Relaxed structures: Hf5S6Se2Te2

One point defect at a time was put into Hf5S6Se2Te2: S vacancy (site 3 of 6); Te vacancy (site 1 of 2); Hf interstitial. The perfect cell has 30 atoms. Its lattice was held, and the atoms relaxed.

A neutral S vacancy (site 3 of 6) in Hf5S6Se2Te2 (Cm), 30-atom cell, relaxed in r2SCAN+D3(BJ):
29
Lattice="-0.0002 7.4466 0 -2.0194 0 8.9659 11.3705 -1.8619 0.0604" pbc="T T T"
Te 2.716 -0.027 0.359
Te 2.704 3.751 0.357
S -0.149 1.861 1.582
S 6.142 0.001 1.863
Hf 8.691 -0.001 1.873
S 5.973 3.725 1.865
Hf 8.338 3.726 1.908
Se 3.363 1.86 3.531
Se 3.357 5.586 3.522
Hf 5.985 1.817 3.625
S 8.63 1.896 3.554
Hf 5.985 5.632 3.628
S 8.628 5.553 3.556
S 0.724 0.004 5.37
S 0.727 3.715 5.379
Hf 3.26 -0.01 5.471
Hf 3.278 3.735 5.469
Te 6.146 0.002 5.797
Te 6.134 3.725 5.76
S 9.495 -0.006 7.003
Hf 0.78 1.859 7.085
Hf 0.68 5.585 7.082
S 3.252 1.864 7.199
S 3.206 5.586 7.19
S 9.462 3.721 7.267
Hf 9.364 -1.696 8.722
Hf 9.353 1.689 8.717
Se 6.745 1.946 8.949
Se 6.748 5.502 8.948

A neutral S vacancy (site 3 of 6) in Hf5S6Se2Te2 (Cm), 30-atom cell, relaxed in rVV10 (doubtful: it relaxed to a cell whose proportions differ from the given one's by over 8%):
29
Lattice="-0.0003 7.5238 -0.0002 -2.0964 -0.0001 8.987 11.4148 -1.8814 -0.0272" pbc="T T T"
Te 2.762 -0.028 0.346
Te 2.747 3.791 0.345
S -0.127 1.881 1.618
S 6.154 0 1.803
Hf 8.737 -0.001 1.848
S 5.986 3.763 1.806
Hf 8.379 3.763 1.88
Se 3.313 5.642 3.449
Se 3.322 1.881 3.458
S 8.664 1.912 3.545
S 8.66 5.613 3.547
Hf 5.975 1.832 3.582
Hf 5.977 5.693 3.584
S 0.652 0.005 5.323
S 0.656 3.753 5.332
Hf 3.217 -0.013 5.43
Hf 3.242 3.777 5.432
Te 6.123 3.763 5.749
Te 6.131 0.002 5.788
S 9.452 -0.006 6.921
Hf 0.723 1.88 7.055
Hf 0.615 5.642 7.051
S 3.216 1.881 7.186
S 9.42 3.76 7.185
S 3.171 5.646 7.174
Hf 9.339 -1.717 8.664
Hf 9.324 1.709 8.659
Se 6.684 1.963 8.903
Se 6.69 5.559 8.904

A neutral Te vacancy (site 1 of 2) in Hf5S6Se2Te2 (Cm), 30-atom cell, relaxed in r2SCAN+D3(BJ):
29
Lattice="-0.0002 7.4466 0 -2.0194 0 8.9659 11.3705 -1.8619 0.0604" pbc="T T T"
Hf 11.337 -1.848 0.061
Hf 11.318 1.847 0.064
Te 2.798 0.002 0.336
Te 2.81 3.723 0.364
S 6.144 3.721 1.627
S -0.135 1.862 1.777
Hf 8.833 3.72 1.813
S -0.094 5.585 1.788
S 6.139 -0.002 1.934
Hf 8.734 -0.001 1.867
Hf 6.137 2.036 3.349
Hf 6.137 5.407 3.349
Se 3.493 1.806 3.555
S 8.609 1.86 3.601
Se 3.494 5.643 3.555
S 8.608 5.585 3.6
S 0.54 0.001 5.363
Hf 2.915 0.001 5.415
S 0.704 3.725 5.379
Hf 3.23 3.726 5.455
Te 6.138 3.722 5.658
S 3.177 1.806 7.099
S 3.183 5.645 7.099
Hf 0.562 1.904 7.151
Hf 0.561 5.545 7.157
S 9.423 -0.001 7.268
S 9.442 3.723 7.283
Se 6.65 1.856 8.871
Se 6.653 5.585 8.88

A neutral Te vacancy (site 1 of 2) in Hf5S6Se2Te2 (Cm), 30-atom cell, relaxed in rVV10 (doubtful: it relaxed to a cell whose proportions differ from the given one's by over 8%):
29
Lattice="-0.0003 7.5238 -0.0002 -2.0964 -0.0001 8.987 11.4148 -1.8814 -0.0272" pbc="T T T"
Te 2.833 0.002 0.322
Te 2.842 3.762 0.35
S 6.149 3.759 1.596
Hf 8.779 -0.001 1.831
S -0.113 1.882 1.799
Hf 8.877 3.759 1.769
S -0.073 5.643 1.81
S 6.147 -0.002 1.867
Hf 6.143 2.039 3.322
Hf 6.141 5.48 3.321
Se 3.46 1.826 3.498
Se 3.46 5.7 3.497
S 8.646 1.877 3.583
S 8.645 5.644 3.582
S 0.481 0.001 5.319
S 0.635 3.763 5.333
Hf 2.885 0.001 5.392
Hf 3.186 3.764 5.43
Te 6.136 3.761 5.65
S 3.144 1.829 7.094
Hf 0.489 1.925 7.125
Hf 0.489 5.602 7.133
S 3.151 5.7 7.092
S 9.369 -0.002 7.171
S 9.393 3.761 7.189
Se 6.577 1.875 8.816
Se 6.581 5.643 8.826
Hf 9.285 -1.866 8.954
Hf 9.262 1.865 8.956

A neutral Hf interstitial in Hf5S6Se2Te2 (Cm), 30-atom cell, relaxed in r2SCAN+D3(BJ):
31
Lattice="-0.0002 7.4466 0 -2.0194 0 8.9659 11.3705 -1.8619 0.0604" pbc="T T T"
Te 2.755 0.002 0.396
Te 2.78 3.721 0.379
S 6.024 0 1.695
S -0.198 1.861 1.744
S 6.086 3.723 1.739
S -0.235 5.585 1.702
Hf 8.648 0 1.781
Hf 8.627 3.72 1.879
Se 3.355 1.865 3.538
Hf 6.026 1.911 3.477
S 8.588 1.85 3.527
Hf 6.027 5.536 3.476
Se 3.353 5.582 3.535
S 8.586 5.594 3.525
S 0.751 0.001 5.432
Hf 3.335 3.726 5.411
Hf 3.277 0 5.457
S 0.802 3.723 5.471
Te 6.236 -0.001 5.641
Te 6.181 3.723 5.671
S 9.483 -0.001 7.247
Hf 0.63 1.849 7.156
Hf 0.617 5.598 7.16
S 3.261 1.864 7.264
S 9.494 3.723 7.257
S 3.263 5.585 7.263
Hf 4.804 0.001 8.183
Se 6.621 1.897 8.776
Se 6.613 5.547 8.775
Hf 9.312 -1.843 9.012
Hf 9.331 1.842 9.013

A neutral Hf interstitial in Hf5S6Se2Te2 (Cm), 30-atom cell, relaxed in rVV10 (doubtful: it relaxed to a cell whose proportions differ from the given one's by over 8%):
31
Lattice="-0.0003 7.5238 -0.0002 -2.0964 -0.0001 8.987 11.4148 -1.8814 -0.0272" pbc="T T T"
Hf 0.001 3.743 0.002
Te 2.835 3.76 0.337
Te 2.802 0.003 0.357
S 6.044 0 1.664
S 6.118 3.761 1.687
S -0.192 5.642 1.747
Hf 8.714 0 1.783
S -0.156 1.88 1.789
Hf 8.692 3.758 1.888
Se 3.318 1.887 3.444
Hf 6.029 1.939 3.446
Se 3.316 5.638 3.441
Hf 6.031 5.583 3.446
S 8.632 1.866 3.546
S 8.63 5.654 3.543
Hf 3.279 3.765 5.348
S 0.657 0 5.352
Hf 3.209 -0.001 5.383
S 0.71 3.762 5.393
Te 6.219 -0.001 5.623
Te 6.157 3.761 5.678
Hf 0.543 1.87 7.098
Hf 0.529 5.655 7.104
S 9.422 -0.002 7.167
S 3.201 1.882 7.219
S 9.431 3.761 7.175
S 3.202 5.644 7.219
Hf 4.741 0.002 8.167
Se 6.573 1.925 8.761
Se 6.563 5.595 8.761
Hf 9.298 -1.863 8.959
